Relaxed structures: HfZrW2Mo2

Biaxial strain was applied to HfZrW2Mo2 in the (001) plane. Positive strain is tensile. The atoms and the rest of the lattice relaxed, so that the only stress is the imposed one.

HfZrW2Mo2 (Imm2), +0.75% biaxial strain in the (001) plane, relaxed in PBEsol (GPAW):
{"group": "Imm2", "cell": {"a": 5.345, "b": 5.394, "c": 7.474}, "sites": [["Hf", "2b", 0, 0.5, 0.2501], ["Mo", "4c", 0.25, 0.5, 0.625], ["W", "4d", 0, 0.25, 0.875], ["Zr", "2a", 0, 0, 0.4999]]}

HfZrW2Mo2 (Imm2), +1.5% biaxial strain in the (001) plane, relaxed in PBEsol (GPAW):
{"group": "Imm2", "cell": {"a": 5.384, "b": 5.434, "c": 7.413}, "sites": [["Hf", "2b", 0, 0.5, 0.2502], ["Mo", "4c", 0.2499, 0.5, 0.6249], ["W", "4d", 0, 0.25, 0.8751], ["Zr", "2a", 0, 0, 0.4998]]}

HfZrW2Mo2 (Imm2), +2.25% biaxial strain in the (001) plane, relaxed in PBEsol (GPAW):
{"group": "Imm2", "cell": {"a": 5.424, "b": 5.475, "c": 7.353}, "sites": [["Hf", "2b", 0, 0.5, 0.2503], ["Mo", "4c", 0.2499, 0.5, 0.6249], ["W", "4d", 0, 0.2501, 0.8751], ["Zr", "2a", 0, 0, 0.4997]]}

HfZrW2Mo2 (Imm2), +2.25% biaxial strain in the (001) plane, other dimensions held, relaxed in PBEsol (GPAW):
{"group": "Imm2", "cell": {"a": 5.424, "b": 5.475, "c": 7.535}, "sites": [["Hf", "2b", 0, 0.5, 0.2501], ["Mo", "4c", 0.2499, 0.5, 0.6249], ["W", "4d", 0, 0.25, 0.8751], ["Zr", "2a", 0, 0, 0.4999]]}
